Relaxed structures: In2AlSb3

In In2AlSb3, every Sb atom was replaced by P or As. Each began in the structure of In2AlSb3, and the atoms and the lattice relaxed within its symmetry.

In2AlP3 (Cmcm), unstable to distortion according to a learned potential, relaxed in PBEsol (VASP):
{"group": "Cmcm", "cell": {"a": 5.312, "b": 16.067, "c": 5.342}, "sites": [["Al", "4c", 0, 0.0803, 0.25], ["In", "4c", 0, 0.2464, 0.75], ["In", "4c", 0, 0.414, 0.25], ["P", "4c", 0, 0.0745, 0.75], ["P", "4c", 0, 0.2356, 0.25], ["P", "4c", 0, 0.4153, 0.75]]}

In2AlAs3 (Cmcm), unstable to distortion according to a learned potential, relaxed in r2SCAN (VASP):
{"group": "Cmcm", "cell": {"a": 5.54, "b": 16.749, "c": 5.569}, "sites": [["Al", "4c", 0, 0.4198, 0.25], ["As", "4c", 0, 0.0847, 0.75], ["As", "4c", 0, 0.2649, 0.25], ["As", "4c", 0, 0.4255, 0.75], ["In", "4c", 0, 0.086, 0.25], ["In", "4c", 0, 0.2531, 0.75]]}

In2AlAs3 (Cmcm), held on the lattice of In2AlSb3, relaxed in PBEsol (VASP):
{"group": "Cmcm", "cell": {"a": 5.868, "b": 18.943, "c": 5.498}, "sites": [["Al", "4c", 0, 0.4422, 0.25], ["As", "4c", 0, 0.0706, 0.75], ["As", "4c", 0, 0.2568, 0.25], ["As", "4c", 0, 0.4233, 0.75], ["In", "4c", 0, 0.1023, 0.25], ["In", "4c", 0, 0.2184, 0.75]]}
